Relaxed structures: Si7Ge2Sn5

One point defect at a time was put into Si7Ge2Sn5: Sn vacancy (site 1 of 5); Si-on-Sn antisite (site 3 of 5). The perfect cell has 42 atoms. Its lattice was held, and the atoms relaxed.

Si7Ge2Sn5 (P1), relaxed in r2SCAN:
42
Lattice="6.2429 -3.6043 -0.0019 0.002 -7.2052 -0.001 0.0049 2.3985 -23.8042" pbc="T T T"
Si 4.168 -7.209 -22.96
Si 2.087 -3.606 -22.959
Si 0.005 -0.003 -22.958
Sn 2.088 -6.008 -22.05
Sn 0.006 -2.405 -22.049
Sn 4.168 -2.406 -22.05
Ge 2.086 -6.007 -19.391
Ge 0.005 -2.404 -19.39
Ge 4.166 -2.405 -19.391
Si 0.005 -4.805 -18.666
Si 4.167 -4.806 -18.667
Si 2.085 -1.203 -18.666
Si 0.005 -4.806 -16.323
Si 4.167 -4.807 -16.324
Si 2.085 -1.204 -16.323
Sn 4.168 -7.209 -15.413
Sn 2.086 -3.606 -15.412
Sn 0.005 -0.003 -15.411
Sn 4.166 -7.208 -12.586
Sn 2.084 -3.605 -12.585
Sn 0.002 -0.002 -12.584
Ge 2.085 -6.007 -11.617
Ge 0.004 -2.404 -11.616
Ge 4.165 -2.405 -11.617
Si 2.084 -6.006 -9.22
Si 6.245 -6.007 -9.22
Si 4.163 -2.404 -9.22
Si 0.003 -4.804 -8.524
Si 4.164 -4.805 -8.525
Si 2.083 -1.202 -8.524
Si 0.003 -4.804 -6.174
Si 4.164 -4.806 -6.175
Si 2.082 -1.202 -6.174
Sn 4.165 -7.208 -5.26
Sn 2.083 -3.605 -5.259
Sn 0.002 -0.001 -5.258
Si 4.163 -7.207 -2.665
Si 2.082 -3.604 -2.664
Si 0 -0.001 -2.663
Sn 2.083 -6.006 -1.753
Sn 0.001 -2.403 -1.752
Sn 4.163 -2.404 -1.753

Si7Ge2Sn5 (P1), relaxed in PBEsol:
42
Lattice="6.2308 -3.5973 0.0029 0.0026 -7.1902 0.0015 -0.0091 2.4015 -23.7132" pbc="T T T"
Si 4.147 -7.187 -22.861
Si 2.07 -3.591 -22.863
Si -0.008 0.005 -22.864
Sn 2.071 -5.988 -21.945
Sn -0.007 -2.392 -21.946
Sn 4.146 -2.393 -21.945
Ge 2.072 -5.988 -19.296
Ge -0.006 -2.392 -19.298
Ge 4.147 -2.394 -19.296
Si -0.004 -4.789 -18.613
Si 4.149 -4.791 -18.611
Si 2.071 -1.195 -18.613
Si -0.004 -4.79 -16.27
Si 4.149 -4.792 -16.269
Si 2.071 -1.196 -16.27
Sn 4.15 -7.189 -15.353
Sn 2.072 -3.593 -15.355
Sn -0.006 0.003 -15.356
Sn 4.151 -7.189 -12.54
Sn 2.073 -3.594 -12.542
Sn -0.004 0.002 -12.543
Ge 2.075 -5.99 -11.548
Ge -0.003 -2.395 -11.549
Ge 4.15 -2.396 -11.548
Si 2.076 -5.991 -9.154
Si -0.002 -2.395 -9.155
Si 4.151 -2.396 -9.154
Si -0.001 -4.791 -8.509
Si 4.152 -4.793 -8.508
Si 2.074 -1.197 -8.509
Si -0.001 -4.792 -6.165
Si 4.152 -4.794 -6.164
Si 2.075 -1.198 -6.165
Sn 4.154 -7.191 -5.241
Sn 2.076 -3.595 -5.242
Sn -0.002 0.001 -5.244
Si 4.155 -7.192 -2.657
Si 2.077 -3.596 -2.658
Si -0.001 0 -2.66
Sn 2.078 -5.993 -1.736
Sn 0 -2.397 -1.738
Sn 4.153 -2.398 -1.736

A neutral Sn vacancy (site 1 of 5) in Si7Ge2Sn5 (P1), 42-atom cell, relaxed in r2SCAN:
41
Lattice="6.2429 -3.6043 -0.0019 0.002 -7.2052 -0.001 0.0049 2.3985 -23.8042" pbc="T T T"
Si 4.226 -7.156 -22.847
Si 6.19 -3.552 -22.847
Sn 2.088 -5.611 -22.257
Sn 0.34 -2.464 -22.073
Sn 3.831 -2.467 -22.075
Ge 2.086 -5.867 -19.486
Ge 0.017 -2.311 -19.399
Ge 4.153 -2.313 -19.4
Si 0.011 -4.705 -18.676
Si 4.161 -4.706 -18.677
Si 2.085 -1.094 -18.681
Si 6.247 -8.357 -16.317
Si 4.166 -4.754 -16.316
Si 2.084 -1.118 -16.32
Sn 4.171 -7.149 -15.378
Sn 2.086 -3.536 -15.404
Sn 6.243 -3.547 -15.378
Sn 4.165 -7.21 -12.534
Sn 2.083 -3.604 -12.548
Sn 6.244 -3.608 -12.534
Ge 2.087 -5.997 -11.529
Ge 0.007 -2.399 -11.531
Ge 4.164 -2.401 -11.532
Si 2.084 -6.037 -9.116
Si 0.002 -2.433 -9.121
Si 4.164 -2.434 -9.122
Si 6.244 -8.435 -8.411
Si 4.167 -4.831 -8.41
Si 2.083 -1.245 -8.409
Si 0.006 -4.871 -6.045
Si 4.16 -4.872 -6.047
Si 2.082 -1.293 -6.046
Sn 4.15 -7.271 -5.127
Sn 2.084 -3.698 -5.071
Sn 0.019 -0.065 -5.125
Si 4.024 -7.251 -2.513
Si 0.14 -0.045 -2.51
Si 2.082 -3.905 -2.427
Si 2.084 -6.177 -1.721
Sn 6.227 -6.118 -1.647
Sn 4.181 -2.514 -1.646

A neutral Sn vacancy (site 1 of 5) in Si7Ge2Sn5 (P1), 42-atom cell, relaxed in PBEsol:
41
Lattice="6.2308 -3.5973 0.0029 0.0026 -7.1902 0.0015 -0.0091 2.4015 -23.7132" pbc="T T T"
Si 4.204 -7.069 -22.755
Si 6.166 -3.475 -22.754
Sn 2.071 -5.428 -22.349
Sn 0.342 -2.393 -22.006
Sn 3.798 -2.395 -22.004
Ge 2.072 -5.78 -19.506
Ge 0.007 -2.242 -19.339
Ge 4.135 -2.244 -19.338
Si 2.071 -1.015 -18.653
Si 0.007 -4.637 -18.644
Si 4.137 -4.639 -18.643
Si 0 -4.711 -16.281
Si 4.145 -4.713 -16.279
Si 2.071 -1.071 -16.288
Sn 2.072 -3.492 -15.363
Sn 4.157 -7.105 -15.329
Sn 6.218 -3.511 -15.329
Sn 4.153 -7.196 -12.487
Sn 2.074 -3.599 -12.505
Sn -0.005 -0.005 -12.49
Ge 2.075 -6 -11.454
Ge 0 -2.408 -11.461
Ge 4.148 -2.41 -11.459
Si 2.075 -6.044 -9.031
Si 6.227 -6.042 -9.042
Si 4.151 -2.447 -9.043
Si 6.228 -8.437 -8.37
Si 4.153 -4.841 -8.371
Si 2.074 -1.272 -8.368
Si 0.003 -4.885 -6.009
Si 4.148 -4.886 -6.007
Si 2.074 -1.343 -6.004
Sn 4.13 -7.289 -5.088
Sn 0.022 -0.098 -5.091
Sn 2.076 -3.746 -4.986
Si 3.997 -7.304 -2.481
Si 0.156 -0.113 -2.484
Si 2.076 -3.998 -2.332
Sn 6.201 -6.176 -1.628
Sn 4.183 -2.58 -1.629
Si 2.077 -6.278 -1.545

A neutral Si-on-Sn antisite (site 3 of 5) in Si7Ge2Sn5 (P1), 42-atom cell, relaxed in r2SCAN:
42
Lattice="6.2429 -3.6043 -0.0019 0.002 -7.2052 -0.001 0.0049 2.3985 -23.8042" pbc="T T T"
Si 2.088 -3.607 -22.954
Si 6.247 -3.608 -22.955
Si 4.168 -7.208 -22.94
Sn 2.082 -6.006 -22.028
Sn 0.012 -2.402 -22.027
Sn 4.167 -2.41 -22.028
Ge 2.078 -6.003 -19.356
Ge 0.012 -2.4 -19.355
Ge 4.166 -2.413 -19.356
Si 6.233 -8.401 -18.618
Si 4.167 -4.824 -18.618
Si 2.1 -1.194 -18.616
Si 6.222 -8.395 -16.266
Si 4.166 -4.837 -16.266
Si 2.111 -1.189 -16.264
Sn 2.086 -3.606 -15.402
Sn 0.004 -0.003 -15.401
Sn 4.167 -7.209 -15.222
Sn 2.084 -3.605 -12.588
Sn 6.245 -3.606 -12.589
Si 4.166 -7.208 -12.545
Ge 2.212 -6.08 -11.691
Ge 6.12 -6.081 -11.692
Ge 4.165 -2.258 -11.691
Si 2.106 -6.018 -9.278
Si 6.224 -6.019 -9.279
Si 4.164 -2.379 -9.277
Si 0.011 -4.808 -8.57
Si 4.165 -4.797 -8.571
Si 2.076 -1.206 -8.57
Si 0.012 -4.809 -6.212
Si 4.164 -4.796 -6.213
Si 2.073 -1.207 -6.212
Sn 4.165 -7.209 -5.303
Sn 2.084 -3.604 -5.276
Sn 0.001 -0.001 -5.275
Si 4.164 -7.209 -2.691
Si 2.084 -3.603 -2.673
Si 6.242 -3.604 -2.674
Sn 2.086 -6.007 -1.759
Sn 6.242 -6.008 -1.759
Sn 4.163 -2.4 -1.748

A neutral Si-on-Sn antisite (site 3 of 5) in Si7Ge2Sn5 (P1), 42-atom cell, relaxed in PBEsol:
42
Lattice="6.2308 -3.5973 0.0029 0.0026 -7.1902 0.0015 -0.0091 2.4015 -23.7132" pbc="T T T"
Si 2.071 -3.592 -22.86
Si 6.22 -3.593 -22.859
Si 4.147 -7.184 -22.842
Sn 2.064 -5.985 -21.919
Sn 0 -2.389 -21.92
Sn 4.146 -2.398 -21.919
Ge 2.063 -5.984 -19.256
Ge 0.004 -2.388 -19.257
Ge 4.148 -2.403 -19.256
Si 4.149 -4.809 -18.551
Si 2.087 -1.186 -18.551
Si 6.21 -8.377 -18.549
Si 6.198 -8.372 -16.199
Si 4.148 -4.825 -16.201
Si 2.099 -1.18 -16.202
Sn 2.073 -3.593 -15.334
Sn -0.006 0.003 -15.335
Sn 4.15 -7.189 -15.151
Si 4.151 -7.189 -12.492
Sn 2.073 -3.594 -12.528
Sn -0.004 0.003 -12.53
Ge 2.203 -6.064 -11.633
Ge 6.1 -6.066 -11.632
Ge 4.15 -2.249 -11.633
Si 2.097 -6.003 -9.223
Si 6.207 -6.004 -9.222
Si 4.151 -2.371 -9.222
Si 0.009 -4.796 -8.564
Si 4.152 -4.783 -8.563
Si 2.065 -1.202 -8.564
Si 0.01 -4.797 -6.209
Si 4.152 -4.783 -6.208
Si 2.064 -1.203 -6.209
Sn 4.154 -7.192 -5.294
Sn 2.077 -3.595 -5.264
Sn 6.228 -3.596 -5.263
Si 4.154 -7.194 -2.692
Si 2.078 -3.595 -2.671
Si 6.227 -3.596 -2.67
Sn 2.082 -5.995 -1.744
Sn 6.227 -5.996 -1.743
Sn 4.153 -2.394 -1.732
